Relaxed structures: Zn2SnGeN4

In Zn2SnGeN4, a fraction x of the Ge atoms was replaced by Si. Every composition used one cell of 16 atoms with 2 of these sites, and the atoms and the lattice relaxed.

Zn2SnGeN4 (Pmn21), relaxed in r2SCAN (VASP):
{"group": "Pmn2_1", "cell": {"a": 6.493, "b": 5.708, "c": 5.343}, "sites": [["Ge", "2a", 0, 0.3283, 0.9987], ["N", "2a", 0, 0.3257, 0.6499], ["N", "2a", 0, 0.6394, 0.1119], ["N", "4b", 0.234, 0.1718, 0.1171], ["Sn", "2a", 0, 0.6585, 0.4999], ["Zn", "4b", 0.2491, 0.8344, 0.9999]]}

Zn4Sn2SiGeN8 (Pm), relaxed in PBEsol (VASP):
{"group": "Pm", "cell": {"a": 5.295, "b": 6.415, "c": 5.651, "beta": 90.1}, "sites": [["Ge", "1b", 0.5019, 0.5, 0.3266], ["N", "1a", 0.3316, 0, 0.6743], ["N", "1a", 0.891, 0, 0.3767], ["N", "1b", 0.3922, 0.5, 0.6416], ["N", "1b", 0.8533, 0.5, 0.3217], ["N", "2c", 0.3828, 0.2643, 0.1691], ["N", "2c", 0.8863, 0.2232, 0.8228], ["Si", "1a", 0.0003, 0, 0.6724], ["Sn", "1a", 0.5002, 0, 0.3471], ["Sn", "1b", 0.0006, 0.5, 0.6598], ["Zn", "2c", 0.5014, 0.2464, 0.8327], ["Zn", "2c", 0.9998, 0.2442, 0.1653]]}

Zn2SnSiN4 (Pmn21), relaxed in r2SCAN (VASP):
{"group": "Pmn2_1", "cell": {"a": 6.353, "b": 5.628, "c": 5.261}, "sites": [["N", "2a", 0, 0.3234, 0.6672], ["N", "2a", 0, 0.6226, 0.1065], ["N", "4b", 0.2244, 0.1776, 0.1116], ["Si", "2a", 0, 0.3267, 0.9986], ["Sn", "2a", 0, 0.6529, 0.4997], ["Zn", "4b", 0.2486, 0.8345, 0.9995]]}

Zn2SnSiN4 (Pmn21), relaxed in PBEsol (VASP):
{"group": "Pmn2_1", "cell": {"a": 6.345, "b": 5.612, "c": 5.259}, "sites": [["N", "2a", 0, 0.3226, 0.666], ["N", "2a", 0, 0.6242, 0.106], ["N", "4b", 0.2248, 0.176, 0.113], ["Si", "2a", 0, 0.3264, 0.9987], ["Sn", "2a", 0, 0.6536, 0.4994], ["Zn", "4b", 0.2486, 0.834, 0.9991]]}
